Relaxed structures: HgS

The amount of Pb in HgS was varied, by putting it in place of one Hg atom in cells of 54, 32 and 16 atoms. In each cell the atoms and the lattice relaxed.

Pb substituting for Hg in HgS (F-43m), 3.7% Pb, spin-polarized, relaxed in r2SCAN (our DFT code):
{"group": "F-43m", "cell": {"a": 17.856}, "sites": [["Hg", "16e", 0.1667, 0.1667, 0.3333], ["Hg", "16e", 0.1668, 0.1668, 0.6668], ["Hg", "24f", 0, 0, 0.3339], ["Hg", "48h", 0.0014, 0.1685, 0.8315], ["Pb", "4a", 0, 0, 0], ["S", "4d", 0.25, 0.25, 0.75], ["S", "16e", 0.0834, 0.0834, 0.4166], ["S", "16e", 0.0898, 0.0898, 0.0898], ["S", "24g", 0.0839, 0.25, 0.25], ["S", "48h", 0.0834, 0.0834, 0.7497]]}

Pb substituting for Hg in HgS (F-43m), 3.7% Pb, spin-polarized, relaxed in PBEsol (VASP):
{"group": "F-43m", "cell": {"a": 17.734}, "sites": [["Hg", "16e", 0.1668, 0.1668, 0.3332], ["Hg", "16e", 0.1668, 0.1668, 0.6668], ["Hg", "24f", 0, 0, 0.3339], ["Hg", "48h", 0.0015, 0.1684, 0.8316], ["Pb", "4a", 0, 0, 0], ["S", "4d", 0.25, 0.25, 0.75], ["S", "16e", 0.0834, 0.0834, 0.4166], ["S", "16e", 0.0897, 0.0897, 0.0897], ["S", "24g", 0.0839, 0.25, 0.25], ["S", "48h", 0.0834, 0.0834, 0.7497]]}

Pb substituting for Hg in HgS (F-43m), 3.7% Pb, spin-polarized, relaxed in r2SCAN+rVV10 (our DFT code):
{"group": "F-43m", "cell": {"a": 17.755}, "sites": [["Hg", "16e", 0.1668, 0.1668, 0.6668], ["Hg", "16e", 0.1668, 0.1668, 0.3332], ["Hg", "24f", 0, 0, 0.334], ["Hg", "48h", 0.0016, 0.1685, 0.8315], ["Pb", "4a", 0, 0, 0], ["S", "4d", 0.25, 0.25, 0.75], ["S", "16e", 0.0835, 0.0835, 0.4165], ["S", "16e", 0.0899, 0.0899, 0.0899], ["S", "24g", 0.0839, 0.25, 0.25], ["S", "48h", 0.0833, 0.0833, 0.7496]]}

Pb substituting for Hg in HgS (F-43m), 3.7% Pb, spin-polarized, relaxed in HSE06 (VASP):
{"group": "F-43m", "cell": {"a": 17.857}, "sites": [["Hg", "16e", 0.1667, 0.1667, 0.3333], ["Hg", "16e", 0.1667, 0.1667, 0.6667], ["Hg", "24f", 0, 0, 0.3335], ["Hg", "48h", 0.0008, 0.1683, 0.8317], ["Pb", "4a", 0, 0, 0], ["S", "4d", 0.25, 0.25, 0.75], ["S", "16e", 0.0834, 0.0834, 0.4166], ["S", "16e", 0.0903, 0.0903, 0.0903], ["S", "24g", 0.084, 0.25, 0.25], ["S", "48h", 0.0835, 0.0835, 0.7499]]}

Pb substituting for Hg in HgS (F-43m), 6.25% Pb, relaxed in r2SCAN (our DFT code):
{"group": "I-43m", "cell": {"a": 11.931}, "sites": [["Hg", "6b", 0, 0, 0.5], ["Hg", "24g", 0.0026, 0.2524, 0.2524], ["Pb", "2a", 0, 0, 0], ["S", "8c", 0.136, 0.136, 0.864], ["S", "24g", 0.1239, 0.1239, 0.375]]}

Pb substituting for Hg in HgS (F-43m), 6.25% Pb, relaxed in PBEsol (VASP):
{"group": "I-43m", "cell": {"a": 11.851}, "sites": [["Hg", "6b", 0, 0, 0.5], ["Hg", "24g", 0.0028, 0.2521, 0.2521], ["Pb", "2a", 0, 0, 0], ["S", "8c", 0.1357, 0.1357, 0.8643], ["S", "24g", 0.1241, 0.1241, 0.3753]]}

Pb substituting for Hg in HgS (F-43m), 6.25% Pb, relaxed in r2SCAN+rVV10 (our DFT code):
{"group": "I-43m", "cell": {"a": 11.862}, "sites": [["Hg", "6b", 0, 0, 0.5], ["Hg", "24g", 0.0033, 0.2522, 0.2522], ["Pb", "2a", 0, 0, 0], ["S", "8c", 0.1362, 0.1362, 0.8638], ["S", "24g", 0.124, 0.124, 0.3753]]}

Pb substituting for Hg in HgS (F-43m), 6.25% Pb, relaxed in HSE06 (our DFT code):
{"group": "I-43m", "cell": {"a": 11.922}, "sites": [["Hg", "6b", 0, 0, 0.5], ["Hg", "24g", 0.0016, 0.2526, 0.2526], ["Pb", "2a", 0, 0, 0], ["S", "8c", 0.1361, 0.1361, 0.8639], ["S", "24g", 0.1237, 0.1237, 0.3746]]}

Pb substituting for Hg in HgS (F-43m), 12.5% Pb, relaxed in r2SCAN (our DFT code):
{"group": "F-43m", "cell": {"a": 12.017}, "sites": [["Hg", "4b", 0, 0, 0.5], ["Hg", "24g", 0.0019, 0.25, 0.75], ["Pb", "4a", 0, 0, 0], ["S", "16e", 0.1251, 0.1251, 0.6251], ["S", "16e", 0.1334, 0.1334, 0.1334]]}

Pb substituting for Hg in HgS (F-43m), 12.5% Pb, relaxed in PBEsol (VASP):
{"group": "F-43m", "cell": {"a": 11.931}, "sites": [["Hg", "4b", 0, 0, 0.5], ["Hg", "24g", 0.0021, 0.25, 0.75], ["Pb", "4a", 0, 0, 0], ["S", "16e", 0.125, 0.125, 0.625], ["S", "16e", 0.1334, 0.1334, 0.1334]]}

Pb substituting for Hg in HgS (F-43m), 12.5% Pb, relaxed in LDA (Quantum ESPRESSO):
{"group": "F-43m", "cell": {"a": 11.79}, "sites": [["Hg", "4b", 0, 0, 0.5], ["Hg", "24g", 0.0025, 0.25, 0.75], ["Pb", "4a", 0, 0, 0], ["S", "16e", 0.125, 0.125, 0.625], ["S", "16e", 0.1337, 0.1337, 0.1337]]}

Pb substituting for Hg in HgS (F-43m), 12.5% Pb, relaxed in r2SCAN+rVV10 (our DFT code):
{"group": "F-43m", "cell": {"a": 11.948}, "sites": [["Hg", "4b", 0, 0, 0.5], ["Hg", "24g", 0.0022, 0.25, 0.75], ["Pb", "4a", 0, 0, 0], ["S", "16e", 0.125, 0.125, 0.625], ["S", "16e", 0.1336, 0.1336, 0.1336]]}

Pb substituting for Hg in HgS (F-43m), 12.5% Pb, relaxed in HSE06 (our DFT code):
{"group": "F-43m", "cell": {"a": 12.013}, "sites": [["Hg", "4b", 0, 0, 0.5], ["Hg", "24g", 0.0001, 0.25, 0.25], ["Pb", "4a", 0, 0, 0], ["S", "16e", 0.1253, 0.1253, 0.6253], ["S", "16e", 0.1335, 0.1335, 0.1335]]}
